Crystal record: CsRbPdH4 (I-4m2)

This crystal was derived from Rb2PdH4 (I4/mmm) by replacing 50% of the Rb by Cs in an ordered pattern.

HSE06: hybrid DFT (our DFT code), gave the structure
r2SCAN: meta-GGA DFT (our DFT code), relaxed for itself
RPA@r2SCAN: random-phase approximation (VASP), at the HSE06 geometry

Computing times, on virtual CPUs of a shared AMD EPYC server
Method | k-points | One run
HSE06 (our DFT code) | 6×6×6 | 71 s on 2 CPUs
HSE06 (VASP) | 3×3×3 | not given
r2SCAN (our DFT code) | 6×6×6 | 40 s on 1 CPU
TASK (VASP) | 6×6×6 | not given
SCAN (GPAW) | 6×6×6 | not given
HISS (our DFT code) | 3×3×3 | 37 s on 1 CPU
RPA@r2SCAN (VASP) | n/a | not given
HSE06+BSE (VASP) | 6×6×6 | not given
One run is the wall time to compute the 7-atom cell from scratch, at fixed geometry with those k-points, plus any analysis of its bands, orbitals and charges, which differs between methods. Semilocal runs correct the energies, forces and stresses of HSE06 (VASP) and HISS (our DFT code) for a coarse k-mesh, and a single run's time leaves them out. The time of a method with +BSE in its name includes its semilocal bands and screening, but not the run whose gap it borrows. The RPA's time for a cell covers about twenty starts of its program, on the primitive cell and several k-meshes, which count as one run.

The RPA's numerical error is about 5 meV per atom in a crystal with a clear gap and 15 in one without, or at times three times that, so it doesn't resolve smaller differences.

The crystal is tetragonal (I-4m2). Its primitive cell in extended XYZ format, in Å:
7
Lattice="-3.1492 3.1492 4.1743 3.1492 -3.1492 4.1743 3.1492 3.1492 -4.1743" pbc="T T T"
H 1.165 1.165 0
H 1.984 1.984 4.174
H 1.984 -1.984 4.174
H -1.984 1.984 4.174
Cs 0 3.149 2.087
Rb 3.149 0 2.087
Pd 0 0 0

Property | HSE06 | r2SCAN | RPA@r2SCAN
Band gap (eV) | 3.70 | 2.84 | n/a
Formation energy (eV/atom) | −0.350 | −0.342 | −0.292
Volume per atom (Å³) | 23.66 | 23.21 | n/a
Bulk modulus (GPa) | 12 | 13 | n/a
Harmonic-mean electron mass (m_e) | n/a | 0.664 | n/a
Shear modulus (GPa) | 5 | 5 | n/a

In HSE06 the gap is indirect. TASK in the program VASP disagrees on the harmonic-mean electron mass, giving 1.226 m_e. AM05 in the program VASP disagrees on the harmonic-mean electron mass, giving 0.851 m_e. Excitons were added by the Bethe-Salpeter equation (HSE06+BSE, in VASP), on r2SCAN bands moved rigidly to the gap of HSE06. In tests, such excitons' binding energies lay 10 to 90% above those of published calculations. The ions are held still. In a polar crystal their screening weakens the real binding, at times severalfold if it is well under 1 eV. HSE06's gap is often 1 to 3 eV too narrow in a wide-gap crystal, and about 1 eV in a thin film, which puts the excitons too low by as much, and an index up to 15% too high. In HSE06+BSE, the lowest direct exciton's binding energy is 1.86 eV and the lowest bright exciton's energy is 2.65 eV. The binding energy counts from the smallest direct gap, and that exciton is dark or weak.

At 0 K, PBEsol in the program Quantum ESPRESSO finds no imaginary vibration at the zone centre. Its HSE06 energy of mixing from Rb2PdH4 and Cs2PdH4 in the I4/mmm structure is +6 meV/atom. In RPA@r2SCAN (VASP), at the HSE06 geometry, this crystal's energy of mixing from Rb2PdH4 and Cs2PdH4 in the I4/mmm structure is 8.8 meV/atom.